Monoclinic YAgSnTe3 from first principles

The starting structure is a calculated one from the Alexandria database (agm005032519).

The DFT code relaxed the cell in HSE06, with the DFT code's soft PAW datasets, plane waves to 420 eV, Gaussian smearing of 0.02 eV. That geometry also served for r2SCAN+SOC and the hybrid HISS+SOC. A copy was also relaxed with r2SCAN.

Computing times, on virtual CPUs of a shared AMD EPYC server
Method | k-points | One run
HSE06 | 3×6×3 | 92 s on 4 CPUs
r2SCAN | 3×6×3 | 1.8 min on 1 CPU
r2SCAN+SOC | 3×6×3 | 74 s on 4 CPUs
HISS+SOC | 2×4×2 | 6 min on 8 CPUs
One run is the wall time to compute the 12-atom cell from scratch, at fixed geometry with those k-points, plus any analysis of its bands, orbitals and charges, which differs between methods. Semilocal runs correct the energies, forces and stresses of HISS+SOC for a coarse k-mesh, and a single run's time leaves them out.

HISS is a doubly range-separated hybrid on PBE, with exact exchange only at middle range.

The crystal is monoclinic (P21/m). Its primitive cell in fractional coordinates:
a, b, c = 8.87, 4.33, 9.779 Å; α, β, γ = 90°, 103.99°, 90°
Y 0.6764 0.75 0.6732
Y 0.3236 0.25 0.3268
Ag 0.0837 0.75 0.0836
Ag 0.9163 0.25 0.9164
Sn 0.1913 0.75 0.7429
Sn 0.8087 0.25 0.2571
Te 0.0928 0.75 0.3731
Te 0.9072 0.25 0.6269
Te 0.5756 0.75 0.346
Te 0.4244 0.25 0.654
Te 0.7422 0.75 0.996
Te 0.2578 0.25 0.004

Property | HSE06 | r2SCAN | r2SCAN+SOC | HISS+SOC
Band gap (eV) | 1.23 | 1.09 | 0.81 | 1.27
Formation energy (eV/atom) | −0.802 | −0.777 | n/a | n/a
Volume per atom (Å³) | 30.37 | 30.69 | n/a | n/a
Harmonic-mean electron mass (m_e) | n/a | n/a | 0.265 | 0.258
Harmonic-mean hole mass (m_e) | n/a | 0.42 | 0.44 | n/a

In HSE06 the gap is indirect.

At 0 K, PBEsol in a DFT program finds no imaginary vibration at the zone centre.